Relaxed structures: Mg3NSb

Hydrostatic pressure was applied to Mg3NSb. The atoms and the lattice relaxed at each pressure.

Mg3NSb (Pm-3m), relaxed in r2SCAN (VASP):
{"group": "Pm-3m", "cell": {"a": 4.34}, "sites": [["Mg", "3c", 0, 0.5, 0.5], ["N", "1b", 0.5, 0.5, 0.5], ["Sb", "1a", 0, 0, 0]]}

Mg3NSb (Pm-3m), relaxed in PBEsol (VASP):
{"group": "Pm-3m", "cell": {"a": 4.339}, "sites": [["Mg", "3c", 0, 0.5, 0.5], ["N", "1b", 0.5, 0.5, 0.5], ["Sb", "1a", 0, 0, 0]]}

Mg3NSb (Pm-3m), relaxed in PBEsol+D3(BJ) (Quantum ESPRESSO):
{"group": "Pm-3m", "cell": {"a": 4.276}, "sites": [["Mg", "3c", 0, 0.5, 0.5], ["N", "1b", 0.5, 0.5, 0.5], ["Sb", "1a", 0, 0, 0]]}

Mg3NSb (Pm-3m), relaxed in PBEsol0 (VASP):
{"group": "Pm-3m", "cell": {"a": 4.311}, "sites": [["Mg", "3c", 0, 0.5, 0.5], ["N", "1b", 0.5, 0.5, 0.5], ["Sb", "1a", 0, 0, 0]]}

Mg3NSb (Pm-3m), relaxed in optB88-vdW (SIESTA):
{"group": "Pm-3m", "cell": {"a": 4.394}, "sites": [["Mg", "3c", 0, 0.5, 0.5], ["N", "1b", 0.5, 0.5, 0.5], ["Sb", "1a", 0, 0, 0]]}

Mg3NSb (Pm-3m), at 2 GPa, relaxed in r2SCAN (VASP):
{"group": "Pm-3m", "cell": {"a": 4.308}, "sites": [["Mg", "3c", 0, 0.5, 0.5], ["N", "1b", 0.5, 0.5, 0.5], ["Sb", "1a", 0, 0, 0]]}

Mg3NSb (Pm-3m), at 2 GPa, relaxed in PBEsol (VASP):
{"group": "Pm-3m", "cell": {"a": 4.307}, "sites": [["Mg", "3c", 0, 0.5, 0.5], ["N", "1b", 0.5, 0.5, 0.5], ["Sb", "1a", 0, 0, 0]]}

Mg3NSb (Pm-3m), at 2 GPa, relaxed in PBEsol+D3(BJ) (Quantum ESPRESSO):
{"group": "Pm-3m", "cell": {"a": 4.247}, "sites": [["Mg", "3c", 0, 0.5, 0.5], ["N", "1b", 0.5, 0.5, 0.5], ["Sb", "1a", 0, 0, 0]]}

Mg3NSb (Pm-3m), at 2 GPa, relaxed in PBEsol0 (VASP):
{"group": "Pm-3m", "cell": {"a": 4.281}, "sites": [["Mg", "3c", 0, 0.5, 0.5], ["N", "1b", 0.5, 0.5, 0.5], ["Sb", "1a", 0, 0, 0]]}

Mg3NSb (Pm-3m), at 2 GPa, relaxed in HSE06 (VASP):
{"group": "Pm-3m", "cell": {"a": 4.305}, "sites": [["Mg", "3c", 0, 0.5, 0.5], ["N", "1b", 0.5, 0.5, 0.5], ["Sb", "1a", 0, 0, 0]]}

Mg3NSb (Pm-3m), at 2 GPa, relaxed in optB88-vdW (SIESTA):
{"group": "Pm-3m", "cell": {"a": 4.361}, "sites": [["Mg", "3c", 0, 0.5, 0.5], ["N", "1b", 0.5, 0.5, 0.5], ["Sb", "1a", 0, 0, 0]]}

Mg3NSb (Pm-3m), at 4 GPa, relaxed in r2SCAN (VASP):
{"group": "Pm-3m", "cell": {"a": 4.279}, "sites": [["Mg", "3c", 0, 0.5, 0.5], ["N", "1b", 0.5, 0.5, 0.5], ["Sb", "1a", 0, 0, 0]]}

Mg3NSb (Pm-3m), at 4 GPa, relaxed in PBEsol (VASP):
{"group": "Pm-3m", "cell": {"a": 4.277}, "sites": [["Mg", "3c", 0, 0.5, 0.5], ["N", "1b", 0.5, 0.5, 0.5], ["Sb", "1a", 0, 0, 0]]}

Mg3NSb (Pm-3m), at 4 GPa, relaxed in PBEsol+D3(BJ) (Quantum ESPRESSO):
{"group": "Pm-3m", "cell": {"a": 4.219}, "sites": [["Mg", "3c", 0, 0.5, 0.5], ["N", "1b", 0.5, 0.5, 0.5], ["Sb", "1a", 0, 0, 0]]}

Mg3NSb (Pm-3m), at 4 GPa, relaxed in PBEsol0 (VASP):
{"group": "Pm-3m", "cell": {"a": 4.253}, "sites": [["Mg", "3c", 0, 0.5, 0.5], ["N", "1b", 0.5, 0.5, 0.5], ["Sb", "1a", 0, 0, 0]]}

Mg3NSb (Pm-3m), at 4 GPa, relaxed in HSE06 (VASP):
{"group": "Pm-3m", "cell": {"a": 4.276}, "sites": [["Mg", "3c", 0, 0.5, 0.5], ["N", "1b", 0.5, 0.5, 0.5], ["Sb", "1a", 0, 0, 0]]}

Mg3NSb (Pm-3m), at 4 GPa, relaxed in optB88-vdW (SIESTA):
{"group": "Pm-3m", "cell": {"a": 4.327}, "sites": [["Mg", "3c", 0, 0.5, 0.5], ["N", "1b", 0.5, 0.5, 0.5], ["Sb", "1a", 0, 0, 0]]}

Mg3NSb (Pm-3m), at 6 GPa, relaxed in r2SCAN (VASP):
{"group": "Pm-3m", "cell": {"a": 4.253}, "sites": [["Mg", "3c", 0, 0.5, 0.5], ["N", "1b", 0.5, 0.5, 0.5], ["Sb", "1a", 0, 0, 0]]}

Mg3NSb (Pm-3m), at 6 GPa, relaxed in PBEsol (VASP):
{"group": "Pm-3m", "cell": {"a": 4.249}, "sites": [["Mg", "3c", 0, 0.5, 0.5], ["N", "1b", 0.5, 0.5, 0.5], ["Sb", "1a", 0, 0, 0]]}

Mg3NSb (Pm-3m), at 6 GPa, relaxed in PBEsol+D3(BJ) (Quantum ESPRESSO):
{"group": "Pm-3m", "cell": {"a": 4.194}, "sites": [["Mg", "3c", 0, 0.5, 0.5], ["N", "1b", 0.5, 0.5, 0.5], ["Sb", "1a", 0, 0, 0]]}

Mg3NSb (Pm-3m), at 6 GPa, relaxed in PBEsol0 (VASP):
{"group": "Pm-3m", "cell": {"a": 4.228}, "sites": [["Mg", "3c", 0, 0.5, 0.5], ["N", "1b", 0.5, 0.5, 0.5], ["Sb", "1a", 0, 0, 0]]}

Mg3NSb (Pm-3m), at 6 GPa, relaxed in HSE06 (VASP):
{"group": "Pm-3m", "cell": {"a": 4.25}, "sites": [["Mg", "3c", 0, 0.5, 0.5], ["N", "1b", 0.5, 0.5, 0.5], ["Sb", "1a", 0, 0, 0]]}

Mg3NSb (Pm-3m), at 6 GPa, relaxed in optB88-vdW (SIESTA):
{"group": "Pm-3m", "cell": {"a": 4.3}, "sites": [["Mg", "3c", 0, 0.5, 0.5], ["N", "1b", 0.5, 0.5, 0.5], ["Sb", "1a", 0, 0, 0]]}
